Relaxed structures: NaAlTe2

In NaAlTe2, one Te atom in 18 (4-fold site) was replaced by As, I or Bi. All runs used one cell of 36 atoms, in which the atoms and the lattice relaxed.

As substituting for Te (4-fold site) in NaAlTe2 (Amm2), 1 in 18, relaxed in PBE+D3(BJ):
{"group": "Amm2", "cell": {"a": 11.554, "b": 11.344, "c": 14.92}, "sites": [["Al", "2b", 0.5, 0, 0.8136], ["Al", "4c", 0.1685, 0, 0.8201], ["Al", "4e", 0.5, 0.1688, 0.3204], ["Al", "8f", 0.1513, 0.1509, 0.318], ["As", "2a", 0, 0, 0.2607], ["Na", "2a", 0, 0, 0.5897], ["Na", "4c", 0.3307, 0, 0.5925], ["Na", "4d", 0, 0.1635, 0.0959], ["Na", "8f", 0.3342, 0.1664, 0.0907], ["Te", "2b", 0.5, 0, 0.9876], ["Te", "4c", 0.1662, 0, 0.9925], ["Te", "4c", 0.334, 0, 0.2648], ["Te", "4d", 0, 0.1659, 0.7651], ["Te", "4e", 0.5, 0.1653, 0.4929], ["Te", "8f", 0.166, 0.1681, 0.4907], ["Te", "8f", 0.3311, 0.1687, 0.7657]]}

I substituting for Te (4-fold site) in NaAlTe2 (Amm2), 1 in 18, relaxed in PBE+D3(BJ):
{"group": "Amm2", "cell": {"a": 11.675, "b": 11.723, "c": 14.66}, "sites": [["Al", "2b", 0.5, 0, 0.8262], ["Al", "4c", 0.1653, 0, 0.8195], ["Al", "4e", 0.5, 0.1641, 0.3178], ["Al", "8f", 0.1781, 0.1783, 0.3227], ["I", "2a", 0, 0, 0.2709], ["Na", "2a", 0, 0, 0.5896], ["Na", "4c", 0.3351, 0, 0.5829], ["Na", "4d", 0, 0.1663, 0.0848], ["Na", "8f", 0.3324, 0.1683, 0.0855], ["Te", "2b", 0.5, 0, 0], ["Te", "4c", 0.167, 0, 0.9944], ["Te", "4c", 0.3292, 0, 0.2641], ["Te", "4d", 0, 0.1703, 0.765], ["Te", "4e", 0.5, 0.1674, 0.4924], ["Te", "8f", 0.1652, 0.1654, 0.4958], ["Te", "8f", 0.3365, 0.1635, 0.764]]}

Bi substituting for Te (4-fold site) in NaAlTe2 (Amm2), 1 in 18, relaxed in PBE+D3(BJ):
{"group": "Amm2", "cell": {"a": 11.683, "b": 11.452, "c": 14.939}, "sites": [["Al", "2b", 0.5, 0, 0.8182], ["Al", "4c", 0.1662, 0, 0.8201], ["Al", "4e", 0.5, 0.1673, 0.3215], ["Al", "8f", 0.1624, 0.1616, 0.32], ["Bi", "2a", 0, 0, 0.2483], ["Na", "2a", 0, 0, 0.5889], ["Na", "4c", 0.3364, 0, 0.5923], ["Na", "4d", 0, 0.173, 0.0817], ["Na", "8f", 0.3324, 0.1649, 0.0916], ["Te", "2b", 0.5, 0, 0.9909], ["Te", "4c", 0.1673, 0, 0.9922], ["Te", "4c", 0.3376, 0, 0.2675], ["Te", "4d", 0, 0.164, 0.7666], ["Te", "4e", 0.5, 0.1692, 0.494], ["Te", "8f", 0.1705, 0.1643, 0.4926], ["Te", "8f", 0.3324, 0.1679, 0.7663]]}
